Ba3SnO4 (Amm2)

This crystal was modelled from PbO (Pbcm) by replacing 75% of the Pb by Ba in an ordered pattern, then replacing Pb by Sn.

VASP relaxed the cell in HSE06, with PBE PAW potentials (O, Sn_d, Ba_sv_GW), a 520 eV cutoff, Gaussian smearing of 0.02 eV, 25% exact exchange screened at 0.2 1/Å, and energies, forces and stresses corrected to twice the k-points along each axis by r2SCAN's change. A copy was also relaxed with r2SCAN (VASP) and the machine-learned potential SevenNet-0.

Computing times, on virtual CPUs of a shared Intel Xeon server
Method | k-points | One run
HSE06 (VASP) | 3×3×3 | 7.4 min on 8 CPUs
r2SCAN (VASP) | 5×5×5 | 4.1 min on 1 CPU
SCAN (VASP) | 5×5×5 | 3.1 min on 2 CPUs
mTASK (VASP) | 5×5×5 | 21 min on 1 CPU
Hartree-Fock (VASP) | 3×3×3 | 6.7 min on 8 CPUs
HSE06+BSE (VASP) | 5×5×5 | 14 min on 16 CPUs
SevenNet-0 | n/a | under 1 s on 1 CPU
One run is the wall time to compute the 8-atom cell from scratch, at fixed geometry with those k-points, plus any analysis of its bands, orbitals and charges, which differs between methods. Semilocal runs correct the energies, forces and stresses of HSE06 (VASP) for a coarse k-mesh, and a single run's time leaves them out. The time of a method with +BSE in its name includes its semilocal bands and screening, but not the run whose gap it borrows.

A machine-learned potential finds that this structure, once disturbed, distorts and gains at least 39 meV per atom. Optical values are for the mean permittivity over polarisations, from direct transitions, broadened by 0.1 eV or more, and lack excitons, local fields and phonons. They have a k-mesh of their own (8×8×8), which can leave them a few per cent off. For HSE06 they come from its own bands, often on a coarser mesh. The onset of absorption is not the band gap. In tests on known crystals, it was typically 23% too low in PBEsol and 8% too low in r2SCAN, but 9% too high with the hybrid HSE06. The HSE06 k-mesh is coarse, which can put its gap about 0.1 eV off.

data_Ba3SnO4
_symmetry_space_group_name_H-M 'Amm2'
_symmetry_Int_Tables_number 38
_cell_length_a 5.236
_cell_length_b 7.944
_cell_length_c 7.75
_cell_angle_alpha 90
_cell_angle_beta 90
_cell_angle_gamma 90
loop_
_atom_site_label
_atom_site_fract_x
_atom_site_fract_y
_atom_site_fract_z
O1 0.5 0.1932 0.3072
O2 0 0 0.9804
O3 0 0 0.4675
Sn1 0.5 0 0.4803
Ba1 0 0.25 0.2345
Ba2 0.5 0 0.9883

At 0 K, PBEsol in the program VASP finds it unstable, with imaginary vibration at the zone centre (down to 245i cm⁻¹).

Property | HSE06 | r2SCAN | SevenNet-0
Band gap (eV) | 2.48 | 1.99 | n/a
Formation energy (eV/atom) | −2.310 | −2.496 | −2.281
Volume per atom (Å³) | 20.15 | 20.22 | 21.10
Onset of strong absorption (10 per μm), in eV | 3.56 | 3.05 | n/a

In HSE06 the gap is indirect; the conduction edge is mainly Ba d. Hartree-Fock typically makes a semiconductor's gap 5.9 eV too wide. Hartree-Fock in the program VASP disagrees on the band gap, giving 8.74 eV. mTASK in the program VASP disagrees on the band gap, giving 3.23 eV. Excitons were added by the Bethe-Salpeter equation (HSE06+BSE, in VASP), on r2SCAN bands moved rigidly to the gap of HSE06. The equation's k-mesh and limited bands can put its refractive index 5% off, or 10% near the absorption edge. HSE06's gap is often 1 to 3 eV too narrow in a wide-gap crystal, and about 1 eV in a thin film, which puts the excitons too low by as much, and an index up to 15% too high. In HSE06+BSE, the mean refractive index at 589 nm is 2.50.